Relaxed structures: TaPd

In TaPd, one Pd atom in 16 was replaced by Ti or As. All runs used one cell of 32 atoms, in which the atoms and the lattice relaxed.

TaPd (P4/nmm), relaxed in SG4 (VASP):
{"group": "P4/nmm", "origin": 2, "cell": {"a": 3.279, "c": 6.0}, "sites": [["Pd", "2c", 0.25, 0.25, 0.6292], ["Ta", "2c", 0.25, 0.25, 0.1448]]}

Ti substituting for Pd in TaPd (P4/nmm), 1 in 16, relaxed in r2SCAN (our DFT code):
{"group": "I4mm", "cell": {"a": 9.294, "c": 12.189}, "sites": [["Pd", "2a", 0, 0, 0.3124], ["Pd", "4b", 0, 0.5, 0.3119], ["Pd", "8c", 0.249, 0.249, 0.809], ["Pd", "8d", 0, 0.2445, 0.9389], ["Pd", "8d", 0, 0.2498, 0.4411], ["Ta", "2a", 0, 0, 0.062], ["Ta", "2a", 0, 0, 0.5603], ["Ta", "4b", 0, 0.5, 0.0552], ["Ta", "8c", 0.2472, 0.2472, 0.0511], ["Ta", "8d", 0, 0.2496, 0.1991], ["Ta", "8d", 0, 0.2539, 0.6913], ["Ti", "2a", 0, 0, 0.8087]]}

Ti substituting for Pd in TaPd (P4/nmm), 1 in 16, relaxed in PBEsol (our DFT code):
{"group": "I4mm", "cell": {"a": 9.268, "c": 12.041}, "sites": [["Pd", "2a", 0, 0, 0.3125], ["Pd", "4b", 0, 0.5, 0.312], ["Pd", "8c", 0.2486, 0.2486, 0.8092], ["Pd", "8d", 0, 0.2455, 0.9389], ["Pd", "8d", 0, 0.2496, 0.4404], ["Ta", "2a", 0, 0, 0.0621], ["Ta", "2a", 0, 0, 0.5595], ["Ta", "4b", 0, 0.5, 0.0551], ["Ta", "8c", 0.2474, 0.2474, 0.0513], ["Ta", "8d", 0, 0.2498, 0.199], ["Ta", "8d", 0, 0.2527, 0.6917], ["Ti", "2a", 0, 0, 0.8096]]}

Ti substituting for Pd in TaPd (P4/nmm), 1 in 16, relaxed in SG4 (VASP):
{"group": "I4mm", "cell": {"a": 9.269, "c": 12.054}, "sites": [["Pd", "2a", 0, 0, 0.3126], ["Pd", "4b", 0, 0.5, 0.3124], ["Pd", "8c", 0.2487, 0.2487, 0.8095], ["Pd", "8d", 0, 0.2455, 0.9385], ["Pd", "8d", 0, 0.2495, 0.4401], ["Ta", "2a", 0, 0, 0.062], ["Ta", "2a", 0, 0, 0.5594], ["Ta", "4b", 0, 0.5, 0.0548], ["Ta", "8c", 0.2474, 0.2474, 0.0512], ["Ta", "8d", 0, 0.2499, 0.1991], ["Ta", "8d", 0, 0.2528, 0.6919], ["Ti", "2a", 0, 0, 0.8103]]}

Ti substituting for Pd in TaPd (P4/nmm), 1 in 16, relaxed in HSE06 (our DFT code):
{"group": "I4mm", "cell": {"a": 9.277, "c": 12.214}, "sites": [["Pd", "2a", 0, 0, 0.3126], ["Pd", "4b", 0, 0.5, 0.3124], ["Pd", "8c", 0.2498, 0.2498, 0.8093], ["Pd", "8d", 0, 0.2435, 0.9385], ["Pd", "8d", 0, 0.2499, 0.4417], ["Ta", "2a", 0, 0, 0.0613], ["Ta", "2a", 0, 0, 0.5615], ["Ta", "4b", 0, 0.5, 0.055], ["Ta", "8c", 0.247, 0.247, 0.0507], ["Ta", "8d", 0, 0.2492, 0.1997], ["Ta", "8d", 0, 0.2554, 0.6911], ["Ti", "2a", 0, 0, 0.8058]]}

As substituting for Pd in TaPd (P4/nmm), 1 in 16, relaxed in r2SCAN (our DFT code):
{"group": "I4mm", "cell": {"a": 9.325, "c": 12.095}, "sites": [["As", "2a", 0, 0, 0.7981], ["Pd", "2a", 0, 0, 0.3112], ["Pd", "4b", 0, 0.5, 0.3123], ["Pd", "8c", 0.2452, 0.2452, 0.3111], ["Pd", "8d", 0, 0.245, 0.9373], ["Pd", "8d", 0, 0.2488, 0.4421], ["Ta", "2a", 0, 0, 0.059], ["Ta", "2a", 0, 0, 0.555], ["Ta", "4b", 0, 0.5, 0.0501], ["Ta", "8c", 0.2497, 0.2497, 0.0529], ["Ta", "8d", 0, 0.2497, 0.1981], ["Ta", "8d", 0, 0.2542, 0.6965]]}

As substituting for Pd in TaPd (P4/nmm), 1 in 16, relaxed in PBEsol (our DFT code):
{"group": "I4mm", "cell": {"a": 9.296, "c": 11.963}, "sites": [["As", "2a", 0, 0, 0.8003], ["Pd", "2a", 0, 0, 0.3115], ["Pd", "4b", 0, 0.5, 0.313], ["Pd", "8c", 0.2457, 0.2457, 0.3114], ["Pd", "8d", 0, 0.2441, 0.9365], ["Pd", "8d", 0, 0.2485, 0.4416], ["Ta", "2a", 0, 0, 0.0595], ["Ta", "2a", 0, 0, 0.5554], ["Ta", "4b", 0, 0.5, 0.0499], ["Ta", "8c", 0.2495, 0.2495, 0.0529], ["Ta", "8d", 0, 0.2499, 0.1982], ["Ta", "8d", 0, 0.2542, 0.6963]]}

As substituting for Pd in TaPd (P4/nmm), 1 in 16, relaxed in SG4 (VASP):
{"group": "I4mm", "cell": {"a": 9.293, "c": 11.978}, "sites": [["As", "2a", 0, 0, 0.8014], ["Pd", "2a", 0, 0, 0.3117], ["Pd", "4b", 0, 0.5, 0.3134], ["Pd", "8c", 0.2458, 0.2458, 0.3117], ["Pd", "8d", 0, 0.2435, 0.9361], ["Pd", "8d", 0, 0.2485, 0.4412], ["Ta", "2a", 0, 0, 0.0597], ["Ta", "2a", 0, 0, 0.5551], ["Ta", "4b", 0, 0.5, 0.0497], ["Ta", "8c", 0.2494, 0.2494, 0.0527], ["Ta", "8d", 0, 0.2501, 0.1983], ["Ta", "8d", 0, 0.2541, 0.6964]]}

As substituting for Pd in TaPd (P4/nmm), 1 in 16, relaxed in HSE06 (our DFT code):
{"group": "I4mm", "cell": {"a": 9.303, "c": 12.114}, "sites": [["As", "2a", 0, 0, 0.799], ["Pd", "2a", 0, 0, 0.3112], ["Pd", "4b", 0, 0.5, 0.3129], ["Pd", "8c", 0.2451, 0.2451, 0.3112], ["Pd", "8d", 0, 0.2436, 0.9367], ["Pd", "8d", 0, 0.2489, 0.442], ["Ta", "2a", 0, 0, 0.0599], ["Ta", "2a", 0, 0, 0.5547], ["Ta", "4b", 0, 0.5, 0.0494], ["Ta", "8c", 0.2498, 0.2498, 0.0521], ["Ta", "8d", 0, 0.25, 0.1988], ["Ta", "8d", 0, 0.2544, 0.6968]]}
